Relaxed structures: TbCuAs2

One point defect at a time was put into TbCuAs2: As vacancy (4-fold site); Tb vacancy; B interstitial. The perfect cell has 32 atoms. Its lattice was held, and the atoms relaxed.

TbCuAs2 (P4/nmm), spin-polarized, relaxed in PBEsol:
{"group": "P4/nmm", "origin": 2, "cell": {"a": 3.881, "c": 9.517}, "sites": [["As", "2a", 0.25, 0.75, 0], ["As", "2c", 0.25, 0.25, 0.6612], ["Cu", "2b", 0.25, 0.75, 0.5], ["Tb", "2c", 0.25, 0.25, 0.2383]]}

A neutral Tb vacancy in TbCuAs2 (P4/nmm), 32-atom cell, spin-polarized, relaxed in PBEsol:
{"group": "I4mm", "cell": {"a": 7.763, "c": 19.034}, "sites": [["As", "2a", 0, 0, 0.4201], ["As", "2a", 0, 0, 0.9188], ["As", "4b", 0, 0.5, 0.4201], ["As", "8c", 0.2485, 0.2485, 0.5795], ["As", "8d", 0, 0.2462, 0.7481], ["As", "8d", 0, 0.251, 0.2507], ["Cu", "8d", 0, 0.248, 0.5017], ["Cu", "8d", 0, 0.2481, 0.0001], ["Tb", "2a", 0, 0, 0.1299], ["Tb", "4b", 0, 0.5, 0.1304], ["Tb", "8c", 0.2499, 0.2499, 0.8698]]}
